Relaxed structures: Ru2Ir3Co2

Films of Ru2Ir3Co2 were cut with (001) or (100) faces. Each has the bulk's composition, and bare surfaces. Indices refer to the conventional cell of the ordered crystal (C2/m). The in-plane lattice was held at the bulk's, and all atoms relaxed.

Ru2Ir3Co2 (C2/m), spin-polarized, relaxed in PBEsol:
{"group": "C2/m", "cell": {"a": 8.706, "b": 2.652, "c": 7.833, "beta": 95.35}, "sites": [["Co", "4i", 0.2148, 0, 0.8647], ["Ir", "2b", 0, 0.5, 0], ["Ir", "4i", 0.1436, 0.5, 0.5816], ["Ru", "4i", 0.0743, 0, 0.2834]]}

The (001) surface of Ru2Ir3Co2 (C2/m), 15.6 Å film, spin-polarized, relaxed in r2SCAN:
14
Lattice="4.6014 0.0026 0 -0.7802 2.5608 0 0 0 27.3252" pbc="T T F"
Ir 0.458 1.539 6.653
Ru 2.729 2.231 7.436
Co 1.186 0.361 8.763
Ir 3.46 1.054 9.723
Co 1.215 1.769 10.818
Ru 3.523 2.473 11.949
Ir 2.001 0.61 13.051
Ir -0.298 1.308 14.274
Ru 2.001 2.009 15.376
Co 0.488 0.149 16.507
Ir 2.844 0.866 17.603
Co 0.517 1.557 18.562
Ru 2.795 2.251 19.89
Ir 1.245 0.379 20.672

The (001) surface of Ru2Ir3Co2 (C2/m), 15.6 Å film, spin-polarized, relaxed in PBEsol:
14
Lattice="4.5505 0 0 -0.773 2.5372 0 0 0 27.3252" pbc="T T F"
Ir 0.427 1.516 6.66
Ru 2.675 2.201 7.5
Co 1.197 0.365 8.76
Ir 3.435 1.046 9.753
Co 1.205 1.754 10.848
Ru 3.498 2.452 11.956
Ir 1.976 0.602 13.032
Ir -0.293 1.297 14.293
Ru 1.963 1.984 15.369
Co 0.478 0.146 16.477
Ir 2.799 0.853 17.572
Co 0.486 1.535 18.565
Ru 2.786 2.235 19.826
Ir 1.256 0.383 20.666

The (100) surface of Ru2Ir3Co2 (C2/m), 8.7 Å film, spin-polarized, relaxed in r2SCAN:
14
Lattice="2.677 0 0 0 7.8731 0 0 0 21.0573" pbc="T T F"
Co 1.339 0.948 6.626
Ir 0 3.058 7.132
Ru 1.339 5.266 7.757
Ir 0 7.455 8.297
Ru 1.339 1.772 9.001
Ir 0 4.069 9.588
Co 1.339 6.257 10.252
Co 0 0.393 10.805
Ir 1.339 2.581 11.469
Ru 0 4.878 12.056
Ir 1.339 7.068 12.76
Ru 0 1.384 13.3
Ir 1.339 3.592 13.925
Co 0 5.702 14.431

The (100) surface of Ru2Ir3Co2 (C2/m), 8.7 Å film, spin-polarized, relaxed in PBEsol:
14
Lattice="2.6524 0 0 0 7.8328 0 0 0 21.0573" pbc="T T F"
Co 1.326 0.934 6.698
Ir 0 3.022 7.139
Ru 1.326 5.253 7.766
Ir 0 7.411 8.354
Ru 1.326 1.769 9.024
Ir 0 4.04 9.592
Co 1.326 6.189 10.243
Co 0 0.427 10.815
Ir 1.326 2.576 11.466
Ru 0 4.847 12.033
Ir 1.326 7.037 12.703
Ru 0 1.363 13.291
Ir 1.326 3.594 13.918
Co 0 5.682 14.359
